ScInCrWO8 (P3m1)

This crystal was derived from ScInW2O8 (P-3m1) by replacing 50% of the W by Cr in an ordered pattern.

We optimised the atoms and lattice with plane-wave HSE06 in VASP, keeping the symmetry. For comparison we relaxed it with r2SCAN (VASP), LDA+U (GPAW; U = 3.7 eV on Cr 3d) and the machine-learned potential SevenNet-l3i5.

Computing times, on virtual CPUs of a shared Intel Xeon server
Method | k-points | One run
HSE06 (VASP) | 2×2×2 | not given
r2SCAN (VASP) | 5×5×4 | not given
LDA+U (GPAW) | 5×5×4 | 4.1 min on 2 CPUs
SCAN (VASP) | 5×5×4 | not given
r2SCANh (VASP) | 3×3×2 | not given
HSE06+BSE (VASP) | 5×5×4 | not given
SevenNet-l3i5 | n/a | under 1 s on 1 CPU
One run is the wall time to compute the 12-atom cell from scratch, at fixed geometry with those k-points, plus any analysis of its bands, orbitals and charges, which differs between methods. Semilocal runs correct the energies, forces and stresses of HSE06 (VASP) for a coarse k-mesh, and a single run's time leaves them out. The time of a method with +BSE in its name includes its semilocal bands and screening, but not the run whose gap it borrows.

A machine-learned potential finds that this structure, once disturbed, distorts and gains at least 9 meV per atom. The properties listed below are for a state with no moment on Cr. Spin-orbit coupling is left out of the properties listed below, though the crystal holds W. Optical values are for the mean permittivity over polarisations, from direct transitions, broadened by 0.1 eV or more, and lack excitons, local fields and phonons. They have a k-mesh of their own (8×8×6), which can leave them a few per cent off. For HSE06 they come from its own bands, often on a coarser mesh. The onset of absorption is not the band gap. In tests on known crystals, it was typically 23% too low in PBEsol and 8% too low in r2SCAN, but 9% too high with the hybrid HSE06. In tests on transparent crystals, the index at 589 nm was typically 11% too high in PBEsol and 6% too high in r2SCAN, and 3 or 4% off with the hybrid HSE06. The HSE06 k-mesh is coarse, which can put its gap about 0.1 eV off.

The crystal is trigonal (P3m1). Its primitive cell in extended XYZ format, in Å:
12
Lattice="5.7117 0 0 -2.8558 4.9465 0 0 0 7.6142" pbc="T T T"
O 0 3.298 3.404
O 2.856 1.649 4.072
O -1.362 4.084 1.311
O 4.312 0.808 6.401
O 0 1.725 1.311
O 2.856 3.33 6.401
O 1.362 4.084 1.311
O 1.4 0.808 6.401
Sc 0 0 0.046
In 0 0 3.588
Cr 0 3.298 1.819
W 2.856 1.649 5.812

Sc has 6 O at 2.05 to 2.14 Å; Cr has 4 O at 1.59 to 1.65 Å; In has 3 O at 2.86 Å.

Property | HSE06 | r2SCAN | LDA+U | SevenNet-l3i5
Band gap (eV) | 3.24 | 1.72 | 1.66 | n/a
Formation energy (eV/atom) | −2.097 | −2.265 | n/a | n/a
Volume per atom (Å³) | 17.93 | 17.15 | 15.89 | 18.27
Onset of strong absorption (10 per μm), in eV | 3.45 | 1.91 | n/a | n/a
Reflectance at 589 nm (%) | 11.1 | 24.9 | n/a | n/a
Refractive index at 589 nm | 2.00 | 2.33 | n/a | n/a

In HSE06 the gap is indirect; the conduction edge is mainly Cr d. Excitons were added by the Bethe-Salpeter equation (HSE06+BSE, in VASP), on r2SCAN bands moved rigidly to the gap of HSE06. In tests, such excitons' binding energies lay 10 to 90% above those of published calculations. The ions are held still. In a polar crystal their screening weakens the real binding, at times severalfold if it is well under 1 eV. HSE06's gap is often 1 to 3 eV too narrow in a wide-gap crystal, and about 1 eV in a thin film, which puts the excitons too low by as much, and an index up to 15% too high. In HSE06+BSE, the lowest direct exciton's binding energy is 1.70 eV, the lowest bright exciton's energy is 2.38 eV and the onset of strong absorption is 2.35 eV. The binding energy counts from the smallest direct gap, and that exciton is dark or weak.

At 0 K, SevenNet-l3i5 finds it unstable, with imaginary vibration at the zone centre (down to 78i cm⁻¹).